Relaxed structures: TaRh6Pt5

In TaRh6Pt5, one Pt atom in 15 (site 2 of 3) was replaced by Ag or Au. All runs used one cell of 36 atoms, in which the atoms and the lattice relaxed.

Ag substituting for Pt (site 2 of 3) in TaRh6Pt5 (Cmmm), 1 in 15, relaxed in r2SCAN:
{"group": "Amm2", "cell": {"a": 7.756, "b": 11.669, "c": 11.658}, "sites": [["Ag", "2a", 0, 0, 0.6645], ["Pt", "2a", 0, 0, 0.995], ["Pt", "2b", 0.5, 0, 0.333], ["Pt", "2b", 0.5, 0, 0.6698], ["Pt", "2b", 0.5, 0, 0.9975], ["Pt", "4d", 0, 0.1664, 0.1713], ["Pt", "4d", 0, 0.1665, 0.4964], ["Pt", "4e", 0.5, 0.166, 0.1695], ["Pt", "4e", 0.5, 0.1663, 0.8337], ["Pt", "4e", 0.5, 0.1676, 0.497], ["Rh", "4c", 0.2438, 0, 0.8328], ["Rh", "4c", 0.2481, 0, 0.1676], ["Rh", "4c", 0.2515, 0, 0.4966], ["Rh", "8f", 0.2436, 0.1668, 0.3338], ["Rh", "8f", 0.2452, 0.1664, 0.9994], ["Rh", "8f", 0.2489, 0.1681, 0.6681], ["Ta", "2a", 0, 0, 0.3341], ["Ta", "4d", 0, 0.1687, 0.8354]]}

Ag substituting for Pt (site 2 of 3) in TaRh6Pt5 (Cmmm), 1 in 15, relaxed in PBEsol:
{"group": "Amm2", "cell": {"a": 7.716, "b": 11.602, "c": 11.591}, "sites": [["Ag", "2a", 0, 0, 0.6652], ["Pt", "2a", 0, 0, 0.9954], ["Pt", "2b", 0.5, 0, 0.3331], ["Pt", "2b", 0.5, 0, 0.6692], ["Pt", "2b", 0.5, 0, 0.9979], ["Pt", "4d", 0, 0.1664, 0.171], ["Pt", "4d", 0, 0.1664, 0.4965], ["Pt", "4e", 0.5, 0.1662, 0.1691], ["Pt", "4e", 0.5, 0.1663, 0.8336], ["Pt", "4e", 0.5, 0.1675, 0.4975], ["Rh", "4c", 0.2456, 0, 0.8332], ["Rh", "4c", 0.2485, 0, 0.1672], ["Rh", "4c", 0.2515, 0, 0.4972], ["Rh", "8f", 0.245, 0.1668, 0.3338], ["Rh", "8f", 0.2458, 0.1665, 0.9996], ["Rh", "8f", 0.2492, 0.168, 0.6676], ["Ta", "2a", 0, 0, 0.334], ["Ta", "4d", 0, 0.1686, 0.8352]]}

Au substituting for Pt (site 2 of 3) in TaRh6Pt5 (Cmmm), 1 in 15, relaxed in r2SCAN:
{"group": "Amm2", "cell": {"a": 7.756, "b": 11.676, "c": 11.661}, "sites": [["Au", "2a", 0, 0, 0.6675], ["Pt", "2a", 0, 0, 0.9953], ["Pt", "2b", 0.5, 0, 0.3333], ["Pt", "2b", 0.5, 0, 0.6698], ["Pt", "2b", 0.5, 0, 0.9972], ["Pt", "4d", 0, 0.1663, 0.1712], ["Pt", "4d", 0, 0.1669, 0.4956], ["Pt", "4e", 0.5, 0.1663, 0.1696], ["Pt", "4e", 0.5, 0.1666, 0.8337], ["Pt", "4e", 0.5, 0.1673, 0.4968], ["Rh", "4c", 0.2447, 0, 0.8338], ["Rh", "4c", 0.2476, 0, 0.1674], ["Rh", "4c", 0.2497, 0, 0.4971], ["Rh", "8f", 0.2435, 0.1667, 0.3336], ["Rh", "8f", 0.2452, 0.1665, 0.9994], ["Rh", "8f", 0.2486, 0.1682, 0.6678], ["Ta", "2a", 0, 0, 0.3335], ["Ta", "4d", 0, 0.1687, 0.8353]]}

Au substituting for Pt (site 2 of 3) in TaRh6Pt5 (Cmmm), 1 in 15, relaxed in PBEsol:
{"group": "Amm2", "cell": {"a": 7.715, "b": 11.61, "c": 11.596}, "sites": [["Au", "2a", 0, 0, 0.6677], ["Pt", "2a", 0, 0, 0.9956], ["Pt", "2b", 0.5, 0, 0.3333], ["Pt", "2b", 0.5, 0, 0.6693], ["Pt", "2b", 0.5, 0, 0.9976], ["Pt", "4d", 0, 0.1664, 0.1709], ["Pt", "4d", 0, 0.1669, 0.4957], ["Pt", "4e", 0.5, 0.1664, 0.1692], ["Pt", "4e", 0.5, 0.1666, 0.8337], ["Pt", "4e", 0.5, 0.1673, 0.4973], ["Rh", "4c", 0.2462, 0, 0.834], ["Rh", "4c", 0.248, 0, 0.167], ["Rh", "4c", 0.25, 0, 0.4976], ["Rh", "8f", 0.245, 0.1667, 0.3335], ["Rh", "8f", 0.2459, 0.1666, 0.9996], ["Rh", "8f", 0.249, 0.1681, 0.6674], ["Ta", "2a", 0, 0, 0.3334], ["Ta", "4d", 0, 0.1685, 0.8351]]}
